Relaxed structures: Sc2MnNiO6

In Sc2MnNiO6, every Mn atom was replaced by V, Fe or Co. Each began in the structure of Sc2MnNiO6, and the atoms and the lattice relaxed within its symmetry.

Sc2MnNiO6 (P21/c), spin-polarized, relaxed in r2SCAN (VASP):
{"group": "P2_1/c", "cell": {"a": 4.996, "b": 5.357, "c": 8.814, "beta": 123.6}, "sites": [["Mn", "2d", 0.5, 0, 0.5], ["Ni", "2a", 0, 0, 0], ["O", "4e", 0.1302, 0.6828, 0.937], ["O", "4e", 0.2511, 0.2015, 0.9266], ["O", "4e", 0.3957, 0.5566, 0.759], ["Sc", "4e", 0.2194, 0.5767, 0.2462]]}

Sc2MnNiO6 (P21/c), spin-polarized, relaxed in PBEsol (VASP):
{"group": "P2_1/c", "cell": {"a": 4.958, "b": 5.339, "c": 8.727, "beta": 123.5}, "sites": [["Mn", "2d", 0.5, 0, 0.5], ["Ni", "2a", 0, 0, 0], ["O", "4e", 0.1277, 0.6833, 0.9369], ["O", "4e", 0.252, 0.2004, 0.9276], ["O", "4e", 0.3948, 0.5552, 0.7571], ["Sc", "4e", 0.2179, 0.5798, 0.2466]]}

Sc2VNiO6 (P21/c), spin-polarized, relaxed in PBEsol (VASP) (doubtful):
{"group": "P2_1/c", "cell": {"a": 4.941, "b": 5.366, "c": 8.801, "beta": 122.86}, "sites": [["Ni", "2a", 0, 0, 0], ["O", "4e", 0.1306, 0.6828, 0.9379], ["O", "4e", 0.2456, 0.2007, 0.9199], ["O", "4e", 0.4039, 0.5636, 0.7601], ["Sc", "4e", 0.214, 0.5775, 0.2442], ["V", "2d", 0.5, 0, 0.5]]}

Sc2CoNiO6 (P21/c), spin-polarized, relaxed in PBEsol (VASP):
{"group": "P2_1/c", "cell": {"a": 4.847, "b": 5.232, "c": 8.745, "beta": 122.53}, "sites": [["Co", "2d", 0.5, 0, 0.5], ["Ni", "2a", 0, 0, 0], ["O", "4e", 0.1241, 0.6945, 0.9343], ["O", "4e", 0.2404, 0.1989, 0.9272], ["O", "4e", 0.3934, 0.5509, 0.7589], ["Sc", "4e", 0.2136, 0.5817, 0.2464]]}
